Crystal record: FeCoPt3PdNi2 (Pmm2)

This crystal was derived from Fe2Pt3PdNi2 (Pmm2; itself made from Ni3Fe by substitution) by making a 1 + 1 superlattice of Fe and Co (001) planes (on the ordered crystal's own axes).

VASP relaxed the cell in PBE, with PBE PAW potentials (Fe, Co, Ni, Pd, Pt), a 450 eV cutoff, Gaussian smearing of 0.1 eV. A copy was also relaxed with the machine-learned potential SevenNet-0.

Computing times, on virtual CPUs of a shared server
Method | k-points | One run
PBE (VASP) | 10×10×5 | 2.4 min on 12 CPUs
SevenNet-0 | n/a | under 1 s on 1 CPU
One run is the wall time to compute the 8-atom cell from scratch, at fixed geometry with those k-points, plus any analysis of its bands, orbitals and charges, which differs between methods.

The density of states is a broadened average over interpolated bands, and can be 20% or more from the value at the Fermi level itself. Bulk FeCoPt3PdNi2 (1 + 1 superlattice) was computed with parallel spins. At its relaxed geometry under PBE, one antiparallel start ends about 20 meV per magnetic atom higher, and no other order was tried.

Property | Method and value
Formation energy (eV/atom) | PBE gives −0.098, SevenNet-0 gives 0.001
Spin moment per atom (μB) | PBE gives 1.00
Volume per atom (Å³) | PBE gives 13.55, SevenNet-0 gives 13.38
Bulk modulus (GPa) | SevenNet-0 gives 193
Density of states within 0.4 eV of E_F (states/eV per atom) | PBE gives 1.16

It has no band gap in PBE, and the states at the Fermi level are mainly Co d, Ni d and Pt d.

At 0 K, SevenNet-0 finds no imaginary vibration in a supercell of 32 atoms.

The crystal is orthorhombic (Pmm2). Its primitive cell in extended XYZ format, in Å:
8
Lattice="3.7549 0 0 0 3.8254 0 0 0 7.5482" pbc="T T T"
Co 0 0 0.047
Fe 0 0 3.732
Ni 0 1.913 1.942
Ni 1.877 1.913 3.727
Pd 0 1.913 5.585
Pt 1.877 0 5.583
Pt 1.877 1.913 0.056
Pt 1.877 0 1.972